Relaxed structures: CdAl2S4

The amount of As in CdAl2S4 was varied, by putting it in place of one S atom in cells of 28 and 14 atoms. In each cell the atoms and the lattice relaxed.

As substituting for S in CdAl2S4 (Fd-3m), 6.25% As, spin-polarized, relaxed in PBEsol (VASP):
28
Lattice="5.1544 -5.1544 0 5.0929 5.0929 -0.0041 -0.0039 -0.0039 10.389" pbc="T T T"
Cd 5.113 -0.041 0.067
S 9.064 1.076 1.146
S 6.231 3.91 1.146
Al 3.828 3.828 1.322
Al 1.265 1.265 1.352
S 6.566 -1.452 1.487
S 3.702 1.412 1.487
Cd 7.662 2.508 2.594
S 3.684 3.684 3.747
S 1.412 1.412 3.756
Al 6.413 -1.309 3.891
Al 3.846 1.259 3.891
S 3.988 -1.167 4.043
S 6.253 1.099 4.039
Cd 0.001 0.001 5.233
S 6.266 -1.168 6.303
S 3.987 1.112 6.303
Al 6.393 1.239 6.437
Al 3.846 -1.309 6.466
S 8.788 1.375 6.634
S 6.53 3.634 6.634
Cd 2.577 2.577 7.714
S 3.725 -1.43 8.923
S 6.496 1.342 8.912
Al 8.875 1.262 9.081
Al 6.417 3.72 9.081
S 3.982 3.982 9.229
As 1.161 1.161 9.266

As substituting for S in CdAl2S4 (Fd-3m), 12.5% As, spin-polarized, relaxed in PBEsol (VASP):
14
Lattice="0 5.2018 5.2018 5.2018 0 5.2018 5.1343 5.1343 0.0675" pbc="T T T"
Al 3.866 3.866 1.336
Al 1.316 1.316 1.358
S 3.726 3.726 3.763
S 6.564 6.564 3.839
Al 3.844 1.316 3.885
Al 1.316 3.844 3.885
Cd 5.119 5.119 5.284
S 9.197 6.294 6.409
S 6.294 9.197 6.409
S 6.641 3.726 6.678
S 3.726 6.641 6.678
Cd 7.798 7.798 7.807
As 6.332 6.332 9.273
S 9.197 9.197 9.311
